Computed properties of Sr2InVS6 (Pmm2)

The starting structure is that of BaTiO3 (P4mm), with Ba replaced by Sr and Ti replaced by equal parts of In and V and O replaced by S in one ordered arrangement.

The geometry is from PBEsol (420 eV cutoff) under symmetry constraints. Single-point runs followed with the hybrid PBEsol0. Values from the machine-learned potential PET-OMAD-S follow a separate relaxation.

Computing times, on virtual CPUs of a shared Intel Xeon (Granite Rapids) server
Method | k-points | One run
PBEsol | 6×3×4 | 38 s on 1 CPU
r2SCAN | 6×3×4 | 84 s on 1 CPU
PBEsol0 | 4×2×2 | 6.5 min on 1 CPU
PET-OMAD-S | n/a | under 1 s on 1 CPU
One run is the wall time to compute the 10-atom cell from scratch, at fixed geometry with those k-points, plus any analysis of its bands, orbitals and charges, which differs between methods.

A machine-learned potential finds that this structure, once disturbed, distorts and gains at least 47 meV per atom. The formation energy's elemental references include the S8 molecule.

The crystal is orthorhombic (Pmm2). Its primitive cell in POSCAR format:
Sr2InVS6
1.0
4.3846 0 0
0 8.352 0
0 0 6.5185
S V Sr In
6 1 2 1
Direct
0.5 0 0.7481
0 0.2005 0.0279
0 0 0.4532
0.5 0.5 0.0612
0 0.7995 0.0279
0 0.5 0.5032
0 0 0.8235
0.5 0.2437 0.3802
0.5 0.7563 0.3802
0 0.5 0.8746

Sr has 8 S at 2.98 to 3.20 Å; V has 5 S at 2.14 to 2.41 Å; In has 5 S at 2.42 to 2.69 Å.

Property | Method and value
Band gap (eV) | PBEsol gives 0.00, PBEsol0 gives 1.22
Formation energy (eV/atom) | PBEsol gives −1.184, PET-OMAD-S gives −1.184
Volume per atom (Å³) | PBEsol gives 23.87, PET-OMAD-S gives 23.87
Bulk modulus (GPa) | PET-OMAD-S gives 49
Highest TO phonon at Γ (cm⁻¹) | PBEsol gives 450, PET-OMAD-S gives 453

It has no band gap in PBEsol.

At 0 K, PBEsol finds it unstable, with imaginary vibration at the zone centre (down to 86i cm⁻¹).